Relaxed structures: As4Se3

A uniaxial stress strained As4Se3 along [1-100]. Positive strain is tensile. The atoms and the rest of the lattice relaxed, so that the only stress is the imposed one.

As4Se3 (R-3m), relaxed in BEEF-vdW (VASP):
{"group": "R-3m", "cell": {"a": 3.819, "c": 41.008}, "sites": [["As", "6c", 0, 0, 0.1504], ["As", "6c", 0, 0, 0.2897], ["Se", "3a", 0, 0, 0], ["Se", "6c", 0, 0, 0.413]]}

As4Se3 (R-3m), -0.75% uniaxial strain along [1-100], relaxed in r2SCAN+D3(BJ) (VASP):
{"group": "C2/m", "cell": {"a": 6.443, "b": 3.753, "c": 13.391, "beta": 99.54}, "sites": [["As", "4i", 0.1498, 0, 0.4503], ["As", "4i", 0.2108, 0.5, 0.1324], ["Se", "2a", 0, 0, 0], ["Se", "4i", 0.0847, 0.5, 0.7569]]}

As4Se3 (R-3m), -0.75% uniaxial strain along [1-100], relaxed in rev-vdW-DF2 (VASP):
{"group": "C2/m", "cell": {"a": 6.561, "b": 3.827, "c": 12.847, "beta": 100.1}, "sites": [["As", "4i", 0.149, 0, 0.4476], ["As", "4i", 0.2129, 0.5, 0.1386], ["Se", "2a", 0, 0, 0], ["Se", "4i", 0.0812, 0.5, 0.745]]}

As4Se3 (R-3m), -0.75% uniaxial strain along [1-100], relaxed in BEEF-vdW (VASP):
{"group": "C2/m", "cell": {"a": 6.565, "b": 3.823, "c": 13.947, "beta": 99.32}, "sites": [["As", "4i", 0.1501, 0, 0.4513], ["As", "4i", 0.21, 0.5, 0.1303], ["Se", "2a", 0, 0, 0], ["Se", "4i", 0.0867, 0.5, 0.7621]]}

As4Se3 (R-3m), +0.75% uniaxial strain along [1-100], relaxed in r2SCAN+D3(BJ) (VASP):
{"group": "C2/m", "cell": {"a": 6.54, "b": 3.743, "c": 13.215, "beta": 99.22}, "sites": [["As", "4i", 0.1503, 0, 0.45], ["As", "4i", 0.2114, 0.5, 0.1334], ["Se", "2a", 0, 0, 0], ["Se", "4i", 0.0857, 0.5, 0.7551]]}

As4Se3 (R-3m), +0.75% uniaxial strain along [1-100], relaxed in rev-vdW-DF2 (VASP):
{"group": "C2/m", "cell": {"a": 6.66, "b": 3.808, "c": 12.746, "beta": 99.75}, "sites": [["As", "4i", 0.1494, 0, 0.4475], ["As", "4i", 0.213, 0.5, 0.139], ["Se", "2a", 0, 0, 0], ["Se", "4i", 0.0819, 0.5, 0.7444]]}

As4Se3 (R-3m), +0.75% uniaxial strain along [1-100], relaxed in BEEF-vdW (VASP):
{"group": "C2/m", "cell": {"a": 6.664, "b": 3.815, "c": 13.751, "beta": 99.02}, "sites": [["As", "4i", 0.1506, 0, 0.451], ["As", "4i", 0.2106, 0.5, 0.1314], ["Se", "2a", 0, 0, 0], ["Se", "4i", 0.0874, 0.5, 0.7603]]}

As4Se3 (R-3m), +1.5% uniaxial strain along [1-100], relaxed in r2SCAN+D3(BJ) (VASP):
{"group": "C2/m", "cell": {"a": 6.589, "b": 3.738, "c": 13.131, "beta": 99.08}, "sites": [["As", "4i", 0.1506, 0, 0.4499], ["As", "4i", 0.2118, 0.5, 0.1339], ["Se", "2a", 0, 0, 0], ["Se", "4i", 0.0861, 0.5, 0.7543]]}

As4Se3 (R-3m), +1.5% uniaxial strain along [1-100], relaxed in rev-vdW-DF2 (VASP):
{"group": "C2/m", "cell": {"a": 6.709, "b": 3.801, "c": 12.69, "beta": 99.61}, "sites": [["As", "4i", 0.1496, 0, 0.4475], ["As", "4i", 0.2133, 0.5, 0.1392], ["Se", "2a", 0, 0, 0], ["Se", "4i", 0.0824, 0.5, 0.744]]}

As4Se3 (R-3m), +1.5% uniaxial strain along [1-100], relaxed in BEEF-vdW (VASP):
{"group": "C2/m", "cell": {"a": 6.714, "b": 3.812, "c": 13.66, "beta": 98.89}, "sites": [["As", "4i", 0.1509, 0, 0.4508], ["As", "4i", 0.211, 0.5, 0.1319], ["Se", "2a", 0, 0, 0], ["Se", "4i", 0.0877, 0.5, 0.7594]]}

As4Se3 (R-3m), +1.5% uniaxial strain along [1-100], other dimensions held, relaxed in r2SCAN+D3(BJ) (VASP):
{"group": "C2/m", "cell": {"a": 6.589, "b": 3.748, "c": 13.307, "beta": 99.5}, "sites": [["As", "4i", 0.1499, 0, 0.4504], ["As", "4i", 0.2133, 0.5, 0.1325], ["Se", "2a", 0, 0, 0], ["Se", "4i", 0.0833, 0.5, 0.757]]}

As4Se3 (R-3m), +1.5% uniaxial strain along [1-100], other dimensions held, relaxed in rev-vdW-DF2 (VASP):
{"group": "C2/m", "cell": {"a": 6.71, "b": 3.817, "c": 12.804, "beta": 100.06}, "sites": [["As", "4i", 0.149, 0, 0.4479], ["As", "4i", 0.2144, 0.5, 0.1385], ["Se", "2a", 0, 0, 0], ["Se", "4i", 0.08, 0.5, 0.7457]]}

As4Se3 (R-3m), +1.5% uniaxial strain along [1-100], other dimensions held, relaxed in BEEF-vdW (VASP):
{"group": "C2/m", "cell": {"a": 6.714, "b": 3.819, "c": 13.856, "beta": 99.3}, "sites": [["As", "4i", 0.1502, 0, 0.4514], ["As", "4i", 0.2125, 0.5, 0.1305], ["Se", "2a", 0, 0, 0], ["Se", "4i", 0.0848, 0.5, 0.7622]]}
